Relaxed structures: CuAuInAlTe4

In CuAuInAlTe4, a fraction x of the Cu atoms was replaced by Ag. Every composition used one cell of 16 atoms with 2 of these sites, and the atoms and the lattice relaxed.

CuAuInAlTe4 (C2), relaxed in HSE06:
{"group": "C2", "cell": {"a": 8.797, "b": 12.503, "c": 6.221, "beta": 134.99}, "sites": [["Al", "2a", 0, 0.5001, 0], ["Au", "2b", 0, 0.2499, 0.5], ["Cu", "2b", 0, 0.7501, 0.5], ["In", "2a", 0, 0, 0], ["Te", "4c", 0.2275, 0.6297, 0.4747], ["Te", "4c", 0.247, 0.3703, 0.0196]]}

CuAuInAlTe4 (C2), relaxed in PBEsol:
{"group": "C2", "cell": {"a": 8.758, "b": 12.31, "c": 6.195, "beta": 134.98}, "sites": [["Al", "2a", 0, 0.4999, 0], ["Au", "2b", 0, 0.2504, 0.5], ["Cu", "2b", 0, 0.7497, 0.5], ["In", "2a", 0, 0.0001, 0], ["Te", "4c", 0.226, 0.633, 0.9775], ["Te", "4c", 0.2491, 0.367, 0.4749]]}

CuAuInAlTe4 (C2), relaxed in r2SCAN:
{"group": "C2", "cell": {"a": 8.807, "b": 12.435, "c": 6.227, "beta": 134.99}, "sites": [["Al", "2a", 0, 0.5001, 0], ["Au", "2b", 0, 0.7496, 0.5], ["Cu", "2b", 0, 0.2502, 0.5], ["In", "2a", 0, 0.9999, 0], ["Te", "4c", 0.2257, 0.3688, 0.4738], ["Te", "4c", 0.2486, 0.6313, 0.0231]]}

CuAuInAlTe4 (C2), relaxed in r2SCAN+D3(BJ):
{"group": "C2", "cell": {"a": 8.757, "b": 12.359, "c": 6.192, "beta": 134.99}, "sites": [["Al", "2a", 0, 0.4999, 0], ["Au", "2b", 0, 0.2504, 0.5], ["Cu", "2b", 0, 0.7498, 0.5], ["In", "2a", 0, 0, 0], ["Te", "4c", 0.2255, 0.6313, 0.9772], ["Te", "4c", 0.2488, 0.3687, 0.4741]]}

CuAgAu2In2Al2Te8 (C2), relaxed in PBEsol:
{"group": "C2", "cell": {"a": 8.812, "b": 12.509, "c": 8.814, "beta": 90.03}, "sites": [["Ag", "2a", 0, 0.502, 0], ["Al", "4c", 0.2487, 0.2499, 0.7463], ["Au", "2a", 0, 0.9903, 0], ["Au", "2b", 0, 0.5087, 0.5], ["Cu", "2b", 0, 0.9988, 0.5], ["In", "4c", 0.2488, 0.25, 0.2517], ["Te", "4c", 0.0125, 0.881, 0.2632], ["Te", "4c", 0.0131, 0.379, 0.7468], ["Te", "4c", 0.2372, 0.1163, 0.5117], ["Te", "4c", 0.246, 0.1239, 0.9863]]}

CuAgAu2In2Al2Te8 (C2), relaxed in r2SCAN:
{"group": "C2", "cell": {"a": 8.85, "b": 12.674, "c": 8.856, "beta": 90.0}, "sites": [["Ag", "2b", 0, 0.0018, 0.5], ["Al", "4c", 0.2476, 0.7499, 0.2468], ["Au", "2a", 0, 0.0127, 0], ["Au", "2b", 0, 0.4866, 0.5], ["Cu", "2a", 0, 0.4985, 0], ["In", "4c", 0.248, 0.75, 0.7512], ["Te", "4c", 0.013, 0.3784, 0.7638], ["Te", "4c", 0.0134, 0.8777, 0.245], ["Te", "4c", 0.2364, 0.6184, 0.0121], ["Te", "4c", 0.2447, 0.6257, 0.486]]}

CuAgAu2In2Al2Te8 (C2), relaxed in r2SCAN+D3(BJ):
{"group": "C2", "cell": {"a": 8.8, "b": 12.597, "c": 8.806, "beta": 90.01}, "sites": [["Ag", "2a", 0, 0.5021, 0], ["Al", "4c", 0.2475, 0.2499, 0.7468], ["Au", "2a", 0, 0.9863, 0], ["Au", "2b", 0, 0.513, 0.5], ["Cu", "2b", 0, 0.9983, 0.5], ["In", "4c", 0.2479, 0.25, 0.2513], ["Te", "4c", 0.013, 0.8782, 0.2642], ["Te", "4c", 0.0133, 0.378, 0.7451], ["Te", "4c", 0.2359, 0.1184, 0.5121], ["Te", "4c", 0.2445, 0.1256, 0.9861]]}

CuAgAu2In2Al2Te8 (C2), relaxed in LC-ωPBE:
{"group": "C2", "cell": {"a": 8.688, "b": 12.577, "c": 8.695, "beta": 90.0}, "sites": [["Ag", "2b", 0, 0.9991, 0.5], ["Al", "4c", 0.2491, 0.2499, 0.7535], ["Au", "2a", 0, 0.9926, 0], ["Au", "2b", 0, 0.5085, 0.5], ["Cu", "2a", 0, 0.5011, 0], ["In", "4c", 0.2491, 0.2501, 0.2469], ["Te", "4c", 0.0106, 0.623, 0.2381], ["Te", "4c", 0.0113, 0.1252, 0.754], ["Te", "4c", 0.2389, 0.3796, 0.9889], ["Te", "4c", 0.2463, 0.3715, 0.5115]]}

AgAuInAlTe4 (C2), relaxed in HSE06:
{"group": "C2", "cell": {"a": 8.889, "b": 12.953, "c": 6.286, "beta": 134.99}, "sites": [["Ag", "2b", 0, 0.7501, 0.5], ["Al", "2a", 0, 0.5001, 0], ["Au", "2b", 0, 0.2499, 0.5], ["In", "2a", 0, 0.9999, 0], ["Te", "4c", 0.2343, 0.3764, 0.9944], ["Te", "4c", 0.2399, 0.6236, 0.4744]]}

AgAuInAlTe4 (C2), relaxed in PBEsol:
{"group": "C2", "cell": {"a": 8.869, "b": 12.694, "c": 6.273, "beta": 134.97}, "sites": [["Ag", "2b", 0, 0.7502, 0.5], ["Al", "2a", 0, 0.5001, 0], ["Au", "2b", 0, 0.2498, 0.5], ["In", "2a", 0, 0.9999, 0], ["Te", "4c", 0.2354, 0.3732, 0.9965], ["Te", "4c", 0.2388, 0.6268, 0.4747]]}

AgAuInAlTe4 (C2), relaxed in r2SCAN:
{"group": "C2", "cell": {"a": 8.901, "b": 12.916, "c": 6.295, "beta": 134.99}, "sites": [["Ag", "2b", 0, 0.7502, 0.5], ["Al", "2a", 0, 0.5001, 0], ["Au", "2b", 0, 0.2498, 0.5], ["In", "2a", 0, 0.9999, 0], ["Te", "4c", 0.2343, 0.3754, 0.9951], ["Te", "4c", 0.2391, 0.6246, 0.4738]]}

AgAuInAlTe4 (C2), relaxed in r2SCAN+D3(BJ):
{"group": "C2", "cell": {"a": 8.846, "b": 12.845, "c": 6.256, "beta": 134.99}, "sites": [["Ag", "2b", 0, 0.7502, 0.5], ["Al", "2a", 0, 0.5001, 0], ["Au", "2b", 0, 0.2498, 0.5], ["In", "2a", 0, 0.9999, 0], ["Te", "4c", 0.2346, 0.3753, 0.9956], ["Te", "4c", 0.239, 0.6246, 0.4739]]}

AgAuInAlTe4 (C2), relaxed in LC-ωPBE:
{"group": "C2", "cell": {"a": 8.729, "b": 12.82, "c": 6.175, "beta": 134.96}, "sites": [["Ag", "2b", 0, 0.75, 0.5], ["Al", "2a", 0, 0.5001, 0], ["Au", "2b", 0, 0.2494, 0.5], ["In", "2a", 0, 0.9999, 0], ["Te", "4c", 0.2361, 0.3776, 0.4774], ["Te", "4c", 0.2412, 0.6227, 0.0044]]}
